Trigonal Ta2WN3 from first principles

This crystal was modelled from Ta2NbN3 (P3; itself made from TaN by substitution) by replacing Nb by W.

How was it computed?
The geometry is from r2SCAN (VASP, 520 eV cutoff) under symmetry constraints. Values from the machine-learned potential MACE-MPA-0 follow a separate relaxation.

Computing times, on virtual CPUs of a shared server
Method | k-points | One run
r2SCAN (VASP) | 7×7×6 | not given
r2SCAN (GPAW) | 7×7×6 | 11 min on 8 CPUs
MS2 (GPAW) | 7×7×6 | 11 min on 8 CPUs
MACE-MPA-0 | n/a | 1 s on 1 CPU
One run is the wall time to compute the 12-atom cell from scratch, at fixed geometry with those k-points, plus any analysis of its bands, orbitals and charges, which differs between methods.

The density of states is a broadened average over interpolated bands, and can be 20% or more from the value at the Fermi level itself.

Where are the atoms?
The crystal is trigonal, P3 (No. 143), with a = 5.188 Å, c = 5.798 Å. Its sites are N 3d (0.3863, 0.0010, 0.002), 3d (0.3916, 0.0008, 0.498); W 1a (0, 0, 0.002), 1c (2/3, 1/3, 0.251); Ta 1b (1/3, 2/3, 0.249), 1a (0, 0, 0.498), 1b (1/3, 2/3, 0.750), 1c (2/3, 1/3, 0.750).

What is known of its stability?
At 0 K, MACE-MPA-0 finds no imaginary vibration in a supercell of 48 atoms.

What does the calculation predict?
Property | Method and value
Formation energy (eV/atom) | r2SCAN gives −0.963, MACE-MPA-0 gives −0.785
Volume per atom (Å³) | r2SCAN gives 11.26, MACE-MPA-0 gives 11.02
Bulk modulus (GPa) | MACE-MPA-0 gives 290
Density of states within 0.4 eV of E_F (states/eV per atom) | r2SCAN gives 0.36

It has no band gap in r2SCAN, and the states at the Fermi level are mainly Ta d and W d.